Relaxed structures: BaS

One point defect at a time was put into BaS: S vacancy; Ba interstitial; Cu interstitial. The perfect cell has 32 atoms. Its lattice was held, and the atoms relaxed.

A neutral S vacancy in BaS (Fm-3m), 32-atom cell, spin-polarized, relaxed in PBEsol (Quantum ESPRESSO):
{"group": "Im-3m", "cell": {"a": 12.688}, "sites": [["Ba", "8c", 0.25, 0.25, 0.25], ["Ba", "12d", 0, 0.25, 0.5], ["Ba", "12e", 0, 0, 0.2558], ["S", "6b", 0, 0, 0.5], ["S", "24h", 0, 0.249, 0.249]]}

A neutral Ba interstitial in BaS (Fm-3m), 32-atom cell, spin-polarized, relaxed in PBEsol (Quantum ESPRESSO):
{"group": "I-43m", "cell": {"a": 12.688}, "sites": [["Ba", "2a", 0, 0, 0], ["Ba", "8c", 0.1457, 0.1457, 0.1457], ["Ba", "24g", 0.121, 0.121, 0.6254], ["S", "8c", 0.1299, 0.1299, 0.8701], ["S", "24g", 0.1194, 0.3719, 0.6281]]}

A neutral Cu interstitial in BaS (Fm-3m), 32-atom cell, relaxed in PBEsol (Quantum ESPRESSO):
{"group": "I-43m", "cell": {"a": 12.688}, "sites": [["Ba", "8c", 0.1371, 0.1371, 0.1371], ["Ba", "24g", 0.1212, 0.1212, 0.628], ["Cu", "2a", 0, 0, 0], ["S", "8c", 0.1111, 0.1111, 0.8889], ["S", "24g", 0.1187, 0.3716, 0.6284]]}
